Relaxed structures: InTe

One point defect at a time was put into InTe: Te vacancy (site 1 of 2); Te vacancy (site 2 of 2); Cu interstitial. The perfect cell has 32 atoms. Its lattice was held, and the atoms relaxed.

InTe (P-6m2), relaxed in rev-vdW-DF2 (CP2K):
{"group": "P-6m2", "cell": {"a": 4.381, "c": 17.856}, "sites": [["In", "2g", 0, 0, 0.0788], ["In", "2i", "2/3", "1/3", 0.4211], ["Te", "2g", 0, 0, 0.3422], ["Te", "2h", "1/3", "2/3", 0.1579]]}

A neutral Te vacancy (site 1 of 2) in InTe (P-6m2), 32-atom cell, relaxed in PBE+D3(BJ) (VASP):
{"group": "P3m1", "cell": {"a": 8.651, "c": 17.37}, "sites": [["In", "1a", 0, 0, 0.4276], ["In", "1a", 0, 0, 0.5899], ["In", "1c", "2/3", "1/3", 0.0733], ["In", "1c", "2/3", "1/3", 0.9129], ["In", "3d", 0.1733, 0.3465, 0.0769], ["In", "3d", 0.1898, 0.3796, 0.9129], ["In", "3d", 0.5004, 0.0008, 0.4215], ["In", "3d", 0.5006, 0.0012, 0.5823], ["Te", "1b", "1/3", "2/3", 0.1685], ["Te", "1c", "2/3", "1/3", 0.34], ["Te", "1c", "2/3", "1/3", 0.6635], ["Te", "3d", 0.1647, 0.3293, 0.343], ["Te", "3d", 0.1702, 0.3403, 0.6656], ["Te", "3d", 0.3265, 0.1632, 0.8395], ["Te", "3d", 0.3327, 0.1663, 0.1535]]}

A neutral Te vacancy (site 1 of 2) in InTe (P-6m2), 32-atom cell, relaxed in rev-vdW-DF2 (CP2K):
{"group": "P3m1", "cell": {"a": 8.761, "c": 17.856}, "sites": [["In", "1b", "1/3", "2/3", 0.0734], ["In", "1b", "1/3", "2/3", 0.9156], ["In", "1c", "2/3", "1/3", 0.4267], ["In", "1c", "2/3", "1/3", 0.5859], ["In", "3d", 0.1669, 0.3339, 0.4225], ["In", "3d", 0.1671, 0.3342, 0.5806], ["In", "3d", 0.2958, 0.1479, 0.9159], ["In", "3d", 0.3236, 0.1618, 0.0771], ["Te", "1a", 0, 0, 0.1642], ["Te", "1b", "1/3", "2/3", 0.3429], ["Te", "1b", "1/3", "2/3", 0.66], ["Te", "3d", 0.0005, 0.5003, 0.1529], ["Te", "3d", 0.3281, 0.164, 0.6615], ["Te", "3d", 0.3362, 0.1681, 0.345], ["Te", "3d", 0.5024, 0.0049, 0.8419]]}

A neutral Te vacancy (site 2 of 2) in InTe (P-6m2), 32-atom cell, relaxed in PBE+D3(BJ) (VASP):
{"group": "P3m1", "cell": {"a": 8.651, "c": 17.37}, "sites": [["In", "1a", 0, 0, 0.0806], ["In", "1a", 0, 0, 0.9196], ["In", "1b", "1/3", "2/3", 0.4244], ["In", "1b", "1/3", "2/3", 0.5846], ["In", "3d", 0.0026, 0.5013, 0.0769], ["In", "3d", 0.0034, 0.5017, 0.9157], ["In", "3d", 0.2875, 0.1438, 0.5866], ["In", "3d", 0.3215, 0.1608, 0.4229], ["Te", "1a", 0, 0, 0.3328], ["Te", "1c", "2/3", "1/3", 0.1561], ["Te", "1c", "2/3", "1/3", 0.8381], ["Te", "3d", 0.1645, 0.329, 0.8348], ["Te", "3d", 0.1678, 0.3356, 0.1598], ["Te", "3d", 0.5012, 0.0023, 0.3454], ["Te", "3d", 0.5024, 0.0048, 0.659]]}

A neutral Te vacancy (site 2 of 2) in InTe (P-6m2), 32-atom cell, relaxed in rev-vdW-DF2 (CP2K):
{"group": "P3m1", "cell": {"a": 8.761, "c": 17.856}, "sites": [["In", "1a", 0, 0, 0.0789], ["In", "1a", 0, 0, 0.9208], ["In", "1b", "1/3", "2/3", 0.4256], ["In", "1b", "1/3", "2/3", 0.5835], ["In", "3d", 0.0016, 0.5008, 0.0761], ["In", "3d", 0.0022, 0.5011, 0.9176], ["In", "3d", 0.2961, 0.1481, 0.5839], ["In", "3d", 0.3248, 0.1624, 0.423], ["Te", "1a", 0, 0, 0.337], ["Te", "1c", "2/3", "1/3", 0.1543], ["Te", "1c", "2/3", "1/3", 0.8406], ["Te", "3d", 0.1649, 0.3298, 0.8386], ["Te", "3d", 0.1675, 0.3351, 0.1567], ["Te", "3d", 0.5001, 0.0003, 0.3465], ["Te", "3d", 0.502, 0.0039, 0.6572]]}

A neutral Cu interstitial in InTe (P-6m2), 32-atom cell, relaxed in PBE+D3(BJ) (VASP):
{"group": "P3m1", "cell": {"a": 8.651, "c": 17.37}, "sites": [["Cu", "1b", "1/3", "2/3", 0.2211], ["In", "1b", "1/3", "2/3", 0.0677], ["In", "1b", "1/3", "2/3", 0.9074], ["In", "1c", "2/3", "1/3", 0.4247], ["In", "1c", "2/3", "1/3", 0.5858], ["In", "3d", 0.1553, 0.3106, 0.4264], ["In", "3d", 0.1632, 0.3264, 0.587], ["In", "3d", 0.3223, 0.1611, 0.0847], ["In", "3d", 0.3288, 0.1644, 0.9226], ["Te", "1a", 0, 0, 0.1722], ["Te", "1a", 0, 0, 0.8383], ["Te", "1b", "1/3", "2/3", 0.3648], ["Te", "1b", "1/3", "2/3", 0.6617], ["Te", "3d", 0.0025, 0.5013, 0.1639], ["Te", "3d", 0.3354, 0.1677, 0.6681], ["Te", "3d", 0.3369, 0.1684, 0.34], ["Te", "3d", 0.5048, 0.0097, 0.8392]]}

A neutral Cu interstitial in InTe (P-6m2), 32-atom cell, relaxed in rev-vdW-DF2 (CP2K):
{"group": "P3m1", "cell": {"a": 8.761, "c": 17.856}, "sites": [["Cu", "1b", "1/3", "2/3", 0.2198], ["In", "1b", "1/3", "2/3", 0.0689], ["In", "1b", "1/3", "2/3", 0.9109], ["In", "1c", "2/3", "1/3", 0.4263], ["In", "1c", "2/3", "1/3", 0.5846], ["In", "3d", 0.157, 0.3141, 0.4274], ["In", "3d", 0.1643, 0.3286, 0.5854], ["In", "3d", 0.3226, 0.1613, 0.0831], ["In", "3d", 0.3297, 0.1649, 0.9235], ["Te", "1a", 0, 0, 0.1688], ["Te", "1a", 0, 0, 0.8415], ["Te", "1b", "1/3", "2/3", 0.3629], ["Te", "1b", "1/3", "2/3", 0.6604], ["Te", "3d", 0.001, 0.5005, 0.162], ["Te", "3d", 0.3347, 0.1674, 0.6649], ["Te", "3d", 0.3363, 0.1681, 0.3435], ["Te", "3d", 0.504, 0.0079, 0.8421]]}
